Relaxed structures: CrO3

In CrO3, every Cr atom was replaced by Mo or W. Each began in the structure of CrO3, and the atoms and the lattice relaxed within its symmetry.

CrO3 (Ama2), relaxed in LDA (GPAW):
{"group": "Ama2", "cell": {"a": 5.65, "b": 8.033, "c": 4.563}, "sites": [["Cr", "4b", 0.25, 0.395, 0.5068], ["O", "4a", 0, 0, 0.8913], ["O", "4b", 0.25, 0.2164, 0.3715], ["O", "4b", 0.25, 0.3777, 0.8465]]}

MoO3 (Ama2), unstable to distortion according to a learned potential, relaxed in r2SCAN+D3(BJ) (VASP) (doubtful):
{"group": "Ama2", "cell": {"a": 6.637, "b": 9.23, "c": 3.961}, "sites": [["Mo", "4b", 0.25, 0.4128, 0.4571], ["O", "4a", 0, 0, 0.8748], ["O", "4b", 0.25, 0.2316, 0.3913], ["O", "4b", 0.25, 0.4245, 0.8928]]}

WO3 (Cmcm), unstable to distortion according to a learned potential, relaxed in r2SCAN+D3(BJ) (VASP) (doubtful):
{"group": "Cmcm", "cell": {"a": 3.765, "b": 9.571, "c": 7.078}, "sites": [["O", "4b", 0, 0.5, 0], ["O", "4c", 0, 0.0425, 0.25], ["O", "4c", 0, 0.2526, 0.75], ["W", "4c", 0, 0.4312, 0.75]]}

WO3 (Cmcm), unstable to distortion according to a learned potential, relaxed in LDA (GPAW):
{"group": "Cmcm", "cell": {"a": 3.717, "b": 9.456, "c": 7.037}, "sites": [["O", "4b", 0, 0.5, 0], ["O", "4c", 0, 0.037, 0.25], ["O", "4c", 0, 0.2567, 0.75], ["W", "4c", 0, 0.4344, 0.75]]}

MoO3 (Ama2), held on the lattice of CrO3, relaxed in r2SCAN+D3(BJ) (VASP) (doubtful):
{"group": "Ama2", "cell": {"a": 5.722, "b": 8.306, "c": 4.688}, "sites": [["Mo", "4b", 0.25, 0.375, 0.5064], ["O", "4a", 0, 0, 0.884], ["O", "4b", 0.25, 0.1876, 0.3615], ["O", "4b", 0.25, 0.3487, 0.8642]]}
